Relaxed structures: RuCu3Al6

In RuCu3Al6, one Al atom in 18 (site 1 of 6) was replaced by Cd, In or Pb. All runs used one cell of 30 atoms, in which the atoms and the lattice relaxed.

Cd substituting for Al (site 1 of 6) in RuCu3Al6 (P3m1), 1 in 18, relaxed in r2SCAN (VASP):
{"group": "P31m", "cell": {"a": 7.149, "c": 10.193}, "sites": [["Al", "1a", 0, 0, 0.3204], ["Al", "2b", "1/3", "2/3", 0.3224], ["Al", "2b", "1/3", "2/3", 0.8172], ["Al", "3c", 0, 0.334, 0.673], ["Al", "3c", 0, 0.336, 0.1755], ["Al", "3c", 0, 0.6668, 0.5205], ["Al", "3c", 0, 0.6716, 0.0004], ["Cd", "1a", 0, 0, 0.8223], ["Cu", "1a", 0, 0, 0.0829], ["Cu", "2b", "1/3", "2/3", 0.0735], ["Cu", "3c", 0, 0.3361, 0.4159], ["Cu", "3c", 0, 0.3466, 0.9311], ["Ru", "1a", 0, 0, 0.5589], ["Ru", "2b", "1/3", "2/3", 0.5699]]}

Cd substituting for Al (site 1 of 6) in RuCu3Al6 (P3m1), 1 in 18, relaxed in PBEsol (VASP):
{"group": "P31m", "cell": {"a": 7.139, "c": 10.179}, "sites": [["Al", "1a", 0, 0, 0.3204], ["Al", "2b", "1/3", "2/3", 0.3222], ["Al", "2b", "1/3", "2/3", 0.8168], ["Al", "3c", 0, 0.3278, 0.9993], ["Al", "3c", 0, 0.3334, 0.5195], ["Al", "3c", 0, 0.6639, 0.1761], ["Al", "3c", 0, 0.667, 0.6739], ["Cd", "1a", 0, 0, 0.8224], ["Cu", "1a", 0, 0, 0.0823], ["Cu", "2b", "1/3", "2/3", 0.0727], ["Cu", "3c", 0, 0.6532, 0.9315], ["Cu", "3c", 0, 0.664, 0.4172], ["Ru", "1a", 0, 0, 0.5594], ["Ru", "2b", "1/3", "2/3", 0.5698]]}

In substituting for Al (site 1 of 6) in RuCu3Al6 (P3m1), 1 in 18, relaxed in r2SCAN (VASP):
{"group": "P31m", "cell": {"a": 7.167, "c": 10.16}, "sites": [["Al", "1a", 0, 0, 0.3212], ["Al", "2b", "1/3", "2/3", 0.3218], ["Al", "2b", "1/3", "2/3", 0.8176], ["Al", "3c", 0, 0.3351, 0.1758], ["Al", "3c", 0, 0.3391, 0.6712], ["Al", "3c", 0, 0.6673, 0.5198], ["Al", "3c", 0, 0.6689, 0.0035], ["Cu", "1a", 0, 0, 0.0826], ["Cu", "2b", "1/3", "2/3", 0.0733], ["Cu", "3c", 0, 0.3355, 0.4158], ["Cu", "3c", 0, 0.3441, 0.9303], ["In", "1a", 0, 0, 0.8207], ["Ru", "1a", 0, 0, 0.5618], ["Ru", "2b", "1/3", "2/3", 0.5697]]}

In substituting for Al (site 1 of 6) in RuCu3Al6 (P3m1), 1 in 18, relaxed in PBEsol (VASP):
{"group": "P31m", "cell": {"a": 7.158, "c": 10.15}, "sites": [["Al", "1a", 0, 0, 0.6789], ["Al", "2b", "1/3", "2/3", 0.1827], ["Al", "2b", "1/3", "2/3", 0.6784], ["Al", "3c", 0, 0.3351, 0.8235], ["Al", "3c", 0, 0.3385, 0.3282], ["Al", "3c", 0, 0.6673, 0.4813], ["Al", "3c", 0, 0.6691, 0.9972], ["Cu", "1a", 0, 0, 0.9182], ["Cu", "2b", "1/3", "2/3", 0.9273], ["Cu", "3c", 0, 0.3355, 0.583], ["Cu", "3c", 0, 0.3439, 0.0693], ["In", "1a", 0, 0, 0.1795], ["Ru", "1a", 0, 0, 0.4379], ["Ru", "2b", "1/3", "2/3", 0.4306]]}

Pb substituting for Al (site 1 of 6) in RuCu3Al6 (P3m1), 1 in 18, relaxed in r2SCAN (VASP):
{"group": "P31m", "cell": {"a": 7.194, "c": 10.176}, "sites": [["Al", "1a", 0, 0, 0.6781], ["Al", "2b", "1/3", "2/3", 0.1826], ["Al", "2b", "1/3", "2/3", 0.6786], ["Al", "3c", 0, 0.3317, 0.9911], ["Al", "3c", 0, 0.3319, 0.4825], ["Al", "3c", 0, 0.6531, 0.3317], ["Al", "3c", 0, 0.6652, 0.8237], ["Cu", "1a", 0, 0, 0.9135], ["Cu", "2b", "1/3", "2/3", 0.9266], ["Cu", "3c", 0, 0.6517, 0.0702], ["Cu", "3c", 0, 0.6642, 0.5846], ["Pb", "1a", 0, 0, 0.18], ["Ru", "1a", 0, 0, 0.4394], ["Ru", "2b", "1/3", "2/3", 0.431]]}

Pb substituting for Al (site 1 of 6) in RuCu3Al6 (P3m1), 1 in 18, relaxed in PBEsol (VASP):
{"group": "P31m", "cell": {"a": 7.185, "c": 10.165}, "sites": [["Al", "1a", 0, 0, 0.3218], ["Al", "2b", "1/3", "2/3", 0.3209], ["Al", "2b", "1/3", "2/3", 0.8172], ["Al", "3c", 0, 0.3312, 0.0084], ["Al", "3c", 0, 0.3319, 0.5165], ["Al", "3c", 0, 0.6536, 0.669], ["Al", "3c", 0, 0.6652, 0.1769], ["Cu", "1a", 0, 0, 0.0862], ["Cu", "2b", "1/3", "2/3", 0.0727], ["Cu", "3c", 0, 0.6517, 0.9303], ["Cu", "3c", 0, 0.6642, 0.4165], ["Pb", "1a", 0, 0, 0.8199], ["Ru", "1a", 0, 0, 0.5607], ["Ru", "2b", "1/3", "2/3", 0.5686]]}
